Crystal record: Sc3Mn3Ge2Si (P-62m)

The starting structure is that of HfOsSi (Ima2), with Os replaced by Mn, the Si on one of its sites replaced by Ge, and Hf replaced by Sc.

VASP relaxed the atoms and the lattice in PBE, with PBE PAW potentials (Si, Sc_sv, Mn_pv, Ge_d), a 520 eV cutoff, Gaussian smearing of 0.1 eV and 5×5×5 k-points along the computed cell's own vectors. The spins are collinear and spin–orbit coupling is left out, so no moment has an orbital part. An atom's moment is the part within a sphere round it, so the atoms' moments needn't add up to the cell's. In a test, such moments on V to Ni lay typically 0.2 to 0.4 μB from measured ordered moments. In a test, a search of spin orders like the one below ended with antiparallel spins for three in four known antiferromagnets, and with parallel ones for seven in eight ferromagnets.

Computing times, on virtual CPUs of a shared server
Method | k-points | Work | Runs | Total CPU time
PBE (VASP) | 5×5×5 | 1 cell of 18 atoms, relaxed | 5 | 5.8 h
A total includes any relaxation, mostly from another method's geometry, and further runs for band edges, spin states, other properties or references, whose cells and meshes can differ.

The PBE formation energy is against the pure elements, each relaxed by the same method, and has no fitted corrections. In a test on known compounds, such values lay typically 0.05 eV per atom from measured enthalpies, and over 0.18 in one case of ten. It doesn't show whether the crystal is stable against other compounds.

The crystal is hexagonal, P-62m (No. 189), with a = 6.604 Å, c = 3.840 Å. These and the sites are of the conventional cell, and the computed one has 18 atoms.

Element | Site | Position | Spin moment in PBE (μB)
Si | 1b | 0, 0, 1/2 | −0.08
Sc | 3g | 0, 0.5881, 1/2 | −0.15
Mn | 3f | 0, 0.2242, 0 | 2.28
Ge | 2c | 1/3, 2/3, 0 | −0.05

Net spin moment of the 18-atom cell: PBE gives 12.32 μB
Formation energy: PBE gives −0.616 eV/atom
Volume: PBE gives 16.12 Å³ per atom

In PBE the state given has parallel spins, and no gap or one of under 0.1 eV. Its spins started with sizes of 4 μB on Mn. The crystal was first relaxed from a start with parallel spins, and two other patterns of signs were then tried at that geometry. The first state is the one given. The nearest other had antiparallel spins that cancel, and lay 48 meV per atom of Mn above it. An order that wasn't tried may lie lower. The relaxation kept the symmetry of the atoms and their starting spins. Any distortions of under 0.02 Å were then averaged out. The crystal started in the space group Ima2 and ended in P-62m.